Relaxed structures: RuPtGa2

One point defect at a time was put into RuPtGa2: Ru vacancy; Pt vacancy. The perfect cell has 32 atoms. Its lattice was held, and the atoms relaxed.

RuPtGa2 (P4/mmm), relaxed in r2SCAN (VASP):
{"group": "P4/mmm", "cell": {"a": 4.198, "c": 3.184}, "sites": [["Ga", "2e", 0, 0.5, 0.5], ["Pt", "1c", 0.5, 0.5, 0], ["Ru", "1a", 0, 0, 0]]}

RuPtGa2 (P4/mmm), relaxed in PBEsol (Quantum ESPRESSO):
{"group": "P4/mmm", "cell": {"a": 4.18, "c": 3.173}, "sites": [["Ga", "2e", 0, 0.5, 0.5], ["Pt", "1c", 0.5, 0.5, 0], ["Ru", "1a", 0, 0, 0]]}

A neutral Ru vacancy in RuPtGa2 (P4/mmm), 32-atom cell, relaxed in r2SCAN (VASP) (doubtful: the result may have an error that comes from the set-up or the analysis):
{"group": "I4/mmm", "cell": {"a": 8.396, "c": 12.734}, "sites": [["Ga", "16n", 0, 0.2429, 0.1225], ["Ga", "16n", 0, 0.251, 0.3751], ["Pt", "8f", 0.25, 0.25, 0.25], ["Pt", "8h", 0.2482, 0.2482, 0], ["Ru", "2b", 0, 0, 0.5], ["Ru", "4c", 0, 0.5, 0], ["Ru", "4d", 0, 0.5, 0.25], ["Ru", "4e", 0, 0, 0.2521]]}

A neutral Ru vacancy in RuPtGa2 (P4/mmm), 32-atom cell, relaxed in PBEsol (Quantum ESPRESSO) (doubtful: the result may have an error that comes from the set-up or the analysis):
{"group": "I4/mmm", "cell": {"a": 8.36, "c": 12.69}, "sites": [["Ga", "16n", 0, 0.243, 0.1224], ["Ga", "16n", 0, 0.251, 0.3749], ["Pt", "8f", 0.25, 0.25, 0.25], ["Pt", "8h", 0.249, 0.249, 0], ["Ru", "2b", 0, 0, 0.5], ["Ru", "4c", 0, 0.5, 0], ["Ru", "4d", 0, 0.5, 0.25], ["Ru", "4e", 0, 0, 0.2521]]}

A neutral Pt vacancy in RuPtGa2 (P4/mmm), 32-atom cell, relaxed in r2SCAN (VASP) (doubtful: the result may have an error that comes from the set-up or the analysis):
{"group": "I4/mmm", "cell": {"a": 8.396, "c": 12.734}, "sites": [["Ga", "16n", 0, 0.2404, 0.3813], ["Ga", "16n", 0, 0.252, 0.1263], ["Pt", "2a", 0, 0, 0], ["Pt", "4c", 0, 0.5, 0], ["Pt", "4d", 0, 0.5, 0.25], ["Pt", "4e", 0, 0, 0.2506], ["Ru", "8f", 0.25, 0.25, 0.25], ["Ru", "8h", 0.2484, 0.2484, 0]]}

A neutral Pt vacancy in RuPtGa2 (P4/mmm), 32-atom cell, relaxed in PBEsol (Quantum ESPRESSO) (doubtful: the result may have an error that comes from the set-up or the analysis):
{"group": "I4/mmm", "cell": {"a": 8.36, "c": 12.69}, "sites": [["Ga", "16n", 0, 0.2402, 0.3812], ["Ga", "16n", 0, 0.2522, 0.1262], ["Pt", "2a", 0, 0, 0], ["Pt", "4c", 0, 0.5, 0], ["Pt", "4d", 0, 0.5, 0.25], ["Pt", "4e", 0, 0, 0.2497], ["Ru", "8f", 0.25, 0.25, 0.25], ["Ru", "8h", 0.248, 0.248, 0]]}
